Crystal record: Cd3Cu3S5Se (Cm)

This crystal was modelled from Cd3Zn3S5Se (Cm; itself made from ZnS by substitution) by replacing Zn by Cu.

How was it computed?
The geometry is from PBEsol (VASP, 500 eV cutoff) under symmetry constraints. Values from the machine-learned potential PET-OMat-S follow a separate relaxation.

Computing times, on virtual CPUs of a shared server
Method | k-points | One run
PBEsol (VASP) | 8×5×8 | 3.3 min on 12 CPUs
PET-OMat-S | n/a | under 1 s on 1 CPU
One run is the wall time to compute the 12-atom cell from scratch, at fixed geometry with those k-points, plus any analysis of its bands, orbitals and charges, which differs between methods.

The density of states is a broadened average over interpolated bands, and can be 20% or more from the value at the Fermi level itself. The formation energy's elemental references include the S8 molecule.

Where are the atoms?
The crystal is monoclinic (Cm). Its primitive cell in extended XYZ format, in Å:
12
Lattice="-3.8534 0 0 0 -0.8333 6.6994 1.9267 9.7738 -0.031" pbc="T T T"
S -1.927 6.435 6.215
S 0 3.513 4.933
S -1.927 0.409 5.691
S 0 6.852 3.248
S 0 0.708 2.333
Cu -1.927 2.651 5.793
Cu 0 5.755 5.228
Cu 0 2.911 2.769
Se -1.927 3.645 1.534
Cd 0 9.32 3.34
Cd -1.927 8.921 6.612
Cd -1.927 6.23 1.79

What is known of its stability?
At 0 K, PET-OMat-S finds no imaginary vibration in a supercell of 48 atoms.

What does the calculation predict?
Formation energy (eV/atom): PBEsol gives −0.323, PET-OMat-S gives −0.331
Volume per atom (Å³): PBEsol gives 21.02, PET-OMat-S gives 22.12
Bulk modulus (GPa): PET-OMat-S gives 61
Density of states within 0.4 eV of E_F (states/eV per atom): PBEsol gives 0.56

It has no band gap in PBEsol, and the states at the Fermi level are mainly Cu d and S p.